Relaxed structures: Ga4GeO8

In Ga4GeO8, every Ga atom was replaced by Sc, Y or In. Each began in the structure of Ga4GeO8, and the atoms and the lattice relaxed within its symmetry.

Sc4GeO8 (C2/m), relaxed in r2SCAN+rVV10:
{"group": "C2/m", "cell": {"a": 12.152, "b": 3.089, "c": 9.873, "beta": 124.02}, "sites": [["Ge", "2a", 0, 0, 0], ["O", "4i", 0.0966, 0.5, 0.9895], ["O", "4i", 0.1035, 0, 0.2279], ["O", "4i", 0.12, 0, 0.721], ["O", "4i", 0.1485, 0.5, 0.4826], ["Sc", "4i", 0.0313, 0.5, 0.7449], ["Sc", "4i", 0.2401, 0, 0.641]]}

Y4GeO8 (C2/m), unstable to distortion according to a learned potential, relaxed in PBEsol:
{"group": "C2/m", "cell": {"a": 13.585, "b": 3.364, "c": 9.848, "beta": 127.12}, "sites": [["Ge", "2a", 0, 0, 0], ["O", "4i", 0.0849, 0, 0.2266], ["O", "4i", 0.1012, 0.5, 0.0201], ["O", "4i", 0.1208, 0, 0.7246], ["O", "4i", 0.1582, 0.5, 0.4961], ["Y", "4i", 0.0337, 0.5, 0.7418], ["Y", "4i", 0.246, 0.5, 0.3321]]}

Y4GeO8 (C2/m), unstable to distortion according to a learned potential, relaxed in r2SCAN+rVV10:
{"group": "C2/m", "cell": {"a": 13.627, "b": 3.37, "c": 9.87, "beta": 127.21}, "sites": [["Ge", "2a", 0, 0, 0], ["O", "4i", 0.0836, 0, 0.2246], ["O", "4i", 0.1007, 0.5, 0.0206], ["O", "4i", 0.1217, 0, 0.7254], ["O", "4i", 0.1579, 0.5, 0.4957], ["Y", "4i", 0.0344, 0.5, 0.7426], ["Y", "4i", 0.2455, 0.5, 0.3317]]}

In4GeO8 (C2/m), relaxed in r2SCAN+rVV10:
{"group": "C2/m", "cell": {"a": 12.704, "b": 3.21, "c": 10.169, "beta": 125.72}, "sites": [["Ge", "2a", 0, 0, 0], ["In", "4i", 0.041, 0.5, 0.7464], ["In", "4i", 0.2434, 0, 0.6412], ["O", "4i", 0.0854, 0.5, 0.9772], ["O", "4i", 0.1167, 0, 0.2207], ["O", "4i", 0.1267, 0, 0.7221], ["O", "4i", 0.1449, 0.5, 0.4711]]}

Sc4GeO8 (C2/m), held on the lattice of Ga4GeO8, relaxed in r2SCAN:
{"group": "C2/m", "cell": {"a": 12.224, "b": 3.003, "c": 9.398, "beta": 125.12}, "sites": [["Ge", "2a", 0, 0, 0], ["O", "4i", 0.093, 0, 0.2335], ["O", "4i", 0.1058, 0.5, 0.0097], ["O", "4i", 0.1257, 0, 0.7294], ["O", "4i", 0.1506, 0.5, 0.4933], ["Sc", "4i", 0.0318, 0.5, 0.7406], ["Sc", "4i", 0.2498, 0, 0.6586]]}

Sc4GeO8 (C2/m), held on the lattice of Ga4GeO8, relaxed in r2SCAN+rVV10:
{"group": "C2/m", "cell": {"a": 12.167, "b": 2.998, "c": 9.378, "beta": 125.1}, "sites": [["Ge", "2a", 0, 0, 0], ["O", "4i", 0.0925, 0, 0.2336], ["O", "4i", 0.1066, 0.5, 0.0106], ["O", "4i", 0.1267, 0, 0.7303], ["O", "4i", 0.1502, 0.5, 0.4931], ["Sc", "4i", 0.0325, 0.5, 0.7412], ["Sc", "4i", 0.2498, 0.5, 0.3415]]}
